Tetragonal EuFe4Si2 from first principles

The starting structure is that of ErFe4Ge2 (P42/mnm), with Er replaced by Eu, and Ge replaced by Si.

Method
VASP relaxed the atoms and the lattice in PBE+U, with PBE PAW potentials (Si, Fe_pv, Eu), a 520 eV cutoff, Gaussian smearing of 0.1 eV, U = 6 eV on Eu f and 4×4×7 k-points along the computed cell's own vectors. The spins are collinear and spin–orbit coupling is left out, so no moment has an orbital part. An atom's moment is the part within a sphere round it, so the atoms' moments needn't add up to the cell's. In a test, such moments on V to Ni lay typically 0.2 to 0.4 μB from measured ordered moments.

Computing times, on virtual CPUs of a shared server
Method | k-points | Work | Runs | Total CPU time
PBE+U (VASP) | 4×4×7 | 1 cell of 14 atoms, relaxed | 5 | 19 h
A total includes any relaxation, mostly from another method's geometry, and further runs for band edges, spin states, other properties or references, whose cells and meshes can differ.

The PBE+U formation energy is against the pure elements, each relaxed by the same method, and has no fitted corrections. In a test on known compounds, such values lay typically 0.05 eV per atom from measured enthalpies, and over 0.18 in one case of ten. It doesn't show whether the crystal is stable against other compounds.

Structure
The crystal is tetragonal, P42/mnm (No. 136), with a = 7.243 Å, c = 3.734 Å. These and the sites are of the conventional cell, and the computed one has 14 atoms.

Element | Site | Position | Spin moment in PBE+U (μB)
Si | 4g | 0.2220, 0.7780, 0 | 0.08
Fe | 8i | 0.0838, 0.3571, 0 | −1.36
Eu | 2b | 0, 0, 1/2 | 6.68

Results
Net spin moment of the 14-atom cell: PBE+U gives 4.19 μB
Formation energy: PBE+U gives −0.217 eV/atom
Volume: PBE+U gives 13.99 Å³ per atom

In PBE+U the state given has antiparallel spins that don't cancel, and no gap or one of under 0.1 eV. Its spins started with sizes of 3 μB on Fe and 7 μB on Eu. The crystal was relaxed from a start with the spin of Eu opposed to those of the 3d metals. No other order was tried, so the true one is left open. The relaxation kept the symmetry of the atoms and their starting spins. Any distortions of under 0.02 Å were then averaged out.